Relaxed structures: Y2Au

In Y2Au, one Au atom in 8 was replaced by Pd or Cd. All runs used one cell of 24 atoms, in which the atoms and the lattice relaxed.

Y2Au (Pnma), relaxed in r2SCAN:
{"group": "Pnma", "cell": {"a": 7.15, "b": 4.974, "c": 8.919}, "sites": [["Au", "4c", 0.243, 0.25, 0.9033], ["Y", "4c", 0.0124, 0.25, 0.1737], ["Y", "4c", 0.1461, 0.25, 0.5834]]}

Y2Au (Pnma), relaxed in PBEsol:
{"group": "Pnma", "cell": {"a": 7.031, "b": 4.907, "c": 8.846}, "sites": [["Au", "4c", 0.2425, 0.25, 0.9026], ["Y", "4c", 0.012, 0.25, 0.1763], ["Y", "4c", 0.15, 0.25, 0.5824]]}

Pd substituting for Au in Y2Au (Pnma), 1 in 8, relaxed in r2SCAN:
24
Lattice="-7.1472 4.9637 0.0112 7.1472 4.9637 -0.0112 0.0142 -4.9637 -8.9038" pbc="T T T"
Y 4.633 1.241 -8.167
Y -2.489 1.241 -8.128
Au -5.379 1.241 -8.026
Au 1.742 1.241 -8.043
Y -0.067 -1.248 -7.365
Y -0.067 3.73 -7.365
Y -3.653 3.703 -5.986
Y 3.494 3.742 -5.997
Pd -1.839 1.241 -5.266
Au 5.307 1.241 -5.318
Y 1.014 1.241 -5.2
Y 1.038 6.205 -5.19
Y -1.044 -1.225 -3.725
Y -1.044 3.707 -3.725
Au -5.309 3.724 -3.586
Au 1.839 3.722 -3.597
Y -3.454 1.241 -2.93
Y 3.665 1.241 -2.907
Y 0.085 6.205 -1.553
Y 0.091 1.241 -1.543
Au -1.733 3.721 -0.869
Au 5.414 3.724 -0.88
Y -4.611 3.718 -0.735
Y 2.536 3.727 -0.746

Pd substituting for Au in Y2Au (Pnma), 1 in 8, relaxed in PBEsol:
24
Lattice="-7.0332 4.8944 0.0128 7.0332 4.8944 -0.0128 0.0161 -4.8944 -8.8261" pbc="T T T"
Y -2.416 1.224 -8.062
Y 4.584 1.224 -8.104
Au 1.713 1.224 -7.967
Au -5.29 1.224 -7.946
Y -0.063 -1.232 -7.28
Y -0.063 3.679 -7.28
Y -3.592 3.646 -5.955
Y 3.441 3.695 -5.968
Au 5.218 1.224 -5.276
Pd -1.815 1.224 -5.225
Y 1.024 1.224 -5.146
Y 1.045 6.118 -5.134
Y -1.05 -1.204 -3.705
Y -1.05 3.651 -3.705
Au 1.814 3.668 -3.561
Au -5.219 3.674 -3.549
Y -3.401 1.224 -2.879
Y 3.608 1.224 -2.859
Y 0.081 6.118 -1.563
Y 0.089 1.224 -1.549
Au -1.702 3.669 -0.87
Au 5.331 3.672 -0.883
Y -4.563 3.667 -0.717
Y 2.47 3.675 -0.73

Cd substituting for Au in Y2Au (Pnma), 1 in 8, relaxed in r2SCAN:
24
Lattice="-7.1415 4.9989 -0.0165 7.1415 4.9989 0.0165 -0.0211 -4.9989 -8.9682" pbc="T T T"
Y -2.587 1.25 -8.316
Y 4.602 1.25 -8.223
Au -5.454 1.25 -8.139
Au 1.726 1.25 -8.089
Y -0.121 -1.242 -7.392
Y -0.121 3.741 -7.392
Y 3.455 3.674 -6.055
Y -3.686 3.824 -6.072
Cd -1.865 1.25 -5.405
Au 5.324 1.25 -5.349
Y 1.106 1.25 -5.218
Y 1.086 6.249 -5.244
Y -1.034 -1.296 -3.702
Y -1.034 3.796 -3.702
Au -5.297 3.746 -3.623
Au 1.845 3.753 -3.606
Y -3.543 1.25 -2.86
Y 3.654 1.25 -2.925
Y 0.074 1.25 -1.577
Y 0.094 6.249 -1.544
Au -1.743 3.744 -0.856
Y -4.637 3.754 -0.754
Au 5.399 3.754 -0.84
Y 2.504 3.744 -0.737

Cd substituting for Au in Y2Au (Pnma), 1 in 8, relaxed in PBEsol:
24
Lattice="-7.0129 4.9341 -0.0123 7.0129 4.9341 0.0123 -0.0156 -4.9341 -8.8948" pbc="T T T"
Y -2.505 1.234 -8.245
Y 4.554 1.234 -8.167
Au -5.354 1.234 -8.056
Au 1.691 1.234 -8.019
Y -0.11 -1.227 -7.31
Y -0.11 3.694 -7.31
Y 3.399 3.619 -6.036
Y -3.613 3.782 -6.049
Cd -1.844 1.234 -5.36
Au 5.232 1.234 -5.311
Y 1.107 1.234 -5.165
Y 1.105 6.168 -5.187
Y -1.042 -1.272 -3.686
Y -1.042 3.739 -3.686
Au -5.192 3.696 -3.587
Au 1.821 3.705 -3.575
Y 3.59 1.234 -2.879
Y -3.472 1.234 -2.8
Y 0.071 1.234 -1.585
Y 0.085 6.168 -1.557
Au -1.708 3.694 -0.859
Au 5.305 3.707 -0.846
Y -4.583 3.707 -0.738
Y 2.43 3.695 -0.725
